Monoclinic Sn6STe5 from first principles

Sn6STe5 was built from Pb6STe5 (C2/m; itself made from PbTe by substitution) by replacing Pb by Sn.

Our DFT code relaxed the cell in PBEsol, with our DFT code's soft PAW datasets, plane waves to 420 eV, Gaussian smearing of 0.1 eV. A copy was also relaxed with the machine-learned potential MACE-MPA-0.

Computing times, on virtual CPUs of a shared Intel Xeon server
Method | k-points | One run
PBEsol (our DFT code) | 7×4×7 | 3 min on 4 CPUs
r2SCAN (VASP) | 7×4×7 | not given
r2SCAN50 (VASP) | 4×2×4 | not given
HSE06 (our DFT code) | 7×4×7 | 6.3 min on 16 CPUs
MACE-MPA-0 | n/a | under 1 s on 1 CPU
One run is the wall time to compute the 12-atom cell from scratch, at fixed geometry with those k-points, plus any analysis of its bands, orbitals and charges, which differs between methods.

A machine-learned potential finds that this structure, once disturbed, distorts and gains at least 5 meV per atom. The formation energy's elemental references include the S8 molecule.

The crystal is monoclinic (C2/m). Its primitive cell in extended XYZ format, in Å:
12
Lattice="0 4.388 0 -2.5323 0 7.1464 11.3776 -2.194 -0.0063" pbc="T T T"
S 0 0 0
Te 3.823 2.194 0.02
Te 5.022 0 7.12
Te -1.266 2.194 3.573
Te 2.374 0 3.504
Te 6.471 2.194 3.636
Sn -0.128 0 5.462
Sn 3.774 2.194 5.271
Sn 7.713 0 5.539
Sn 1.132 2.194 1.602
Sn 5.071 0 1.869
Sn 8.973 2.194 1.678

At 0 K, MACE-MPA-0 finds it unstable, with imaginary vibration at the zone centre (down to 51i cm⁻¹).

Property | PBEsol | MACE-MPA-0
Formation energy (eV/atom) | −0.306 | −0.315
Volume per atom (Å³) | 29.73 | 31.39
Bulk modulus (GPa) | n/a | 39

It has no band gap in PBEsol.